Orthorhombic Pt3Pd2Ge2Si3 from first principles

Pt3Pd2Ge2Si3 was modelled from Ru3Pd2Ge2Si3 (Cmmm; itself made from RuSi by substitution) by replacing Ru by Pt.

How was it computed?
PBEsol: plane-wave DFT (our DFT code), gave the structure

Computing times, on virtual CPUs of a shared Intel Xeon (Granite Rapids) server
Method | k-points | One run
PBEsol (our DFT code) | 10×7×7 | 3.2 min on 1 CPU
TPSS (VASP) | 10×7×7 | not given
One run is the wall time to compute the 10-atom cell from scratch, at fixed geometry with those k-points, plus any analysis of its bands, orbitals and charges, which differs between methods.

A machine-learned potential finds that this structure, once disturbed, distorts and gains at least 205 meV per atom. The density of states is a broadened average over interpolated bands, and can be 20% or more from the value at the Fermi level itself.

Where are the atoms?
data_Pt3Pd2Ge2Si3
_symmetry_space_group_name_H-M 'Cmmm'
_symmetry_Int_Tables_number 65
_cell_length_a 4.583
_cell_length_b 21.515
_cell_length_c 2.976
_cell_angle_alpha 90
_cell_angle_beta 90
_cell_angle_gamma 90
loop_
_atom_site_label
_atom_site_fract_x
_atom_site_fract_y
_atom_site_fract_z
Si1 0 0.5 0.5
Si2 0 0.3039 0.5
Ge1 0 0.104 0.5
Pt1 0 0.4041 0
Pt2 0 0 0
Pd1 0 0.211 0

What does the calculation predict?
Property | PBEsol
Formation energy (eV/atom) | −0.278
Volume per atom (Å³) | 14.67
Density of states at E_F (states/eV per atom) | 0.36

It has no band gap in PBEsol. The machine-learned potential SevenNet-l3i5 has no result, as it relaxes the crystal to another structure.